Relaxed structures: Cd2Zn2SeTe3

In Cd2Zn2SeTe3, every Zn atom was replaced by Mg, Mn or Hg. Each began in the structure of Cd2Zn2SeTe3, and the atoms and the lattice relaxed within its symmetry.

Cd2Zn2SeTe3 (P3m1), relaxed in r2SCAN (VASP):
{"group": "P3m1", "cell": {"a": 4.386, "c": 14.576}, "sites": [["Cd", "1b", "1/3", "2/3", 0.0004], ["Cd", "1b", "1/3", "2/3", 0.5133], ["Se", "1b", "1/3", "2/3", 0.6951], ["Te", "1b", "1/3", "2/3", 0.1938], ["Te", "1c", "2/3", "1/3", 0.4339], ["Te", "1c", "2/3", "1/3", 0.9212], ["Zn", "1c", "2/3", "1/3", 0.2525], ["Zn", "1c", "2/3", "1/3", 0.7398]]}

Cd2Zn2SeTe3 (P3m1), relaxed in PBEsol (GPAW):
{"group": "P3m1", "cell": {"a": 4.338, "c": 14.394}, "sites": [["Cd", "1b", "1/3", "2/3", 0.0004], ["Cd", "1b", "1/3", "2/3", 0.5131], ["Se", "1b", "1/3", "2/3", 0.6952], ["Te", "1b", "1/3", "2/3", 0.1936], ["Te", "1c", "2/3", "1/3", 0.4343], ["Te", "1c", "2/3", "1/3", 0.9218], ["Zn", "1c", "2/3", "1/3", 0.2523], ["Zn", "1c", "2/3", "1/3", 0.7394]]}

Cd2Zn2SeTe3 (P3m1), relaxed in vdW-DF3-opt2 (Quantum ESPRESSO):
{"group": "P3m1", "cell": {"a": 4.384, "c": 14.596}, "sites": [["Cd", "1b", "1/3", "2/3", 0.0007], ["Cd", "1b", "1/3", "2/3", 0.5137], ["Se", "1b", "1/3", "2/3", 0.6952], ["Te", "1b", "1/3", "2/3", 0.1937], ["Te", "1c", "2/3", "1/3", 0.4338], ["Te", "1c", "2/3", "1/3", 0.9211], ["Zn", "1c", "2/3", "1/3", 0.2525], ["Zn", "1c", "2/3", "1/3", 0.7393]]}

Cd2Mg2SeTe3 (P3m1), relaxed in PBEsol (GPAW):
{"group": "P3m1", "cell": {"a": 4.486, "c": 14.605}, "sites": [["Cd", "1b", "1/3", "2/3", 0.5137], ["Cd", "1b", "1/3", "2/3", 0.9959], ["Mg", "1c", "2/3", "1/3", 0.2525], ["Mg", "1c", "2/3", "1/3", 0.735], ["Se", "1b", "1/3", "2/3", 0.694], ["Te", "1b", "1/3", "2/3", 0.1878], ["Te", "1c", "2/3", "1/3", 0.4442], ["Te", "1c", "2/3", "1/3", 0.9269]]}

Cd2Mn2SeTe3 (P3m1), spin-polarized, relaxed in r2SCAN (VASP):
{"group": "P3m1", "cell": {"a": 4.493, "c": 14.635}, "sites": [["Cd", "1b", "1/3", "2/3", 0.514], ["Cd", "1b", "1/3", "2/3", 0.9974], ["Mn", "1c", "2/3", "1/3", 0.2523], ["Mn", "1c", "2/3", "1/3", 0.7353], ["Se", "1b", "1/3", "2/3", 0.6959], ["Te", "1b", "1/3", "2/3", 0.1913], ["Te", "1c", "2/3", "1/3", 0.44], ["Te", "1c", "2/3", "1/3", 0.9239]]}

Cd2Mn2SeTe3 (P3m1), spin-polarized, relaxed in PBEsol (GPAW):
{"group": "P3m1", "cell": {"a": 4.426, "c": 14.346}, "sites": [["Cd", "1b", "1/3", "2/3", 0.5147], ["Cd", "1b", "1/3", "2/3", 0.9977], ["Mn", "1c", "2/3", "1/3", 0.2522], ["Mn", "1c", "2/3", "1/3", 0.7338], ["Se", "1b", "1/3", "2/3", 0.6979], ["Te", "1b", "1/3", "2/3", 0.1926], ["Te", "1c", "2/3", "1/3", 0.439], ["Te", "1c", "2/3", "1/3", 0.9221]]}

Cd2Hg2SeTe3 (P3m1), relaxed in r2SCAN (VASP):
{"group": "P3m1", "cell": {"a": 4.579, "c": 14.964}, "sites": [["Cd", "1b", "1/3", "2/3", 0.51], ["Cd", "1b", "1/3", "2/3", 0.9965], ["Hg", "1c", "2/3", "1/3", 0.2544], ["Hg", "1c", "2/3", "1/3", 0.7399], ["Se", "1b", "1/3", "2/3", 0.6881], ["Te", "1b", "1/3", "2/3", 0.1865], ["Te", "1c", "2/3", "1/3", 0.4439], ["Te", "1c", "2/3", "1/3", 0.9306]]}

Cd2Hg2SeTe3 (P3m1), relaxed in PBEsol (GPAW):
{"group": "P3m1", "cell": {"a": 4.525, "c": 14.793}, "sites": [["Cd", "1b", "1/3", "2/3", 0.5096], ["Cd", "1b", "1/3", "2/3", 0.9966], ["Hg", "1c", "2/3", "1/3", 0.2544], ["Hg", "1c", "2/3", "1/3", 0.7401], ["Se", "1b", "1/3", "2/3", 0.6879], ["Te", "1b", "1/3", "2/3", 0.1862], ["Te", "1c", "2/3", "1/3", 0.4442], ["Te", "1c", "2/3", "1/3", 0.9311]]}

Cd2Hg2SeTe3 (P3m1), relaxed in vdW-DF3-opt2 (Quantum ESPRESSO):
{"group": "P3m1", "cell": {"a": 4.581, "c": 15.012}, "sites": [["Cd", "1b", "1/3", "2/3", 0.5104], ["Cd", "1b", "1/3", "2/3", 0.9965], ["Hg", "1c", "2/3", "1/3", 0.2549], ["Hg", "1c", "2/3", "1/3", 0.7395], ["Se", "1b", "1/3", "2/3", 0.6881], ["Te", "1b", "1/3", "2/3", 0.186], ["Te", "1c", "2/3", "1/3", 0.4443], ["Te", "1c", "2/3", "1/3", 0.9305]]}

Cd2Mn2SeTe3 (P3m1), held on the lattice of Cd2Zn2SeTe3, spin-polarized, relaxed in r2SCAN (VASP):
{"group": "P3m1", "cell": {"a": 4.388, "c": 14.571}, "sites": [["Cd", "1b", "1/3", "2/3", 0.5158], ["Cd", "1b", "1/3", "2/3", 0.9985], ["Mn", "1c", "2/3", "1/3", 0.2538], ["Mn", "1c", "2/3", "1/3", 0.7354], ["Se", "1b", "1/3", "2/3", 0.696], ["Te", "1b", "1/3", "2/3", 0.19], ["Te", "1c", "2/3", "1/3", 0.4388], ["Te", "1c", "2/3", "1/3", 0.9218]]}

Cd2Mn2SeTe3 (P3m1), held on the lattice of Cd2Zn2SeTe3, spin-polarized, relaxed in PBEsol (GPAW):
{"group": "P3m1", "cell": {"a": 4.341, "c": 14.385}, "sites": [["Cd", "1b", "1/3", "2/3", 0.5165], ["Cd", "1b", "1/3", "2/3", 0.9989], ["Mn", "1c", "2/3", "1/3", 0.2537], ["Mn", "1c", "2/3", "1/3", 0.7343], ["Se", "1b", "1/3", "2/3", 0.6976], ["Te", "1b", "1/3", "2/3", 0.1912], ["Te", "1c", "2/3", "1/3", 0.4376], ["Te", "1c", "2/3", "1/3", 0.9203]]}
